Relaxed structures: HfTaCSi

In HfTaCSi, every Hf atom was replaced by Ti, Zr or Nb. Each began in the structure of HfTaCSi, and the atoms and the lattice relaxed within its symmetry.

NbTaCSi (P4/mmm), held on the lattice of HfTaCSi, relaxed in PBE (GPAW):
{"group": "P4/mmm", "cell": {"a": 3.476, "c": 4.963}, "sites": [["C", "1b", 0, 0, 0.5], ["Nb", "1d", 0.5, 0.5, 0.5], ["Si", "1c", 0.5, 0.5, 0], ["Ta", "1a", 0, 0, 0]]}
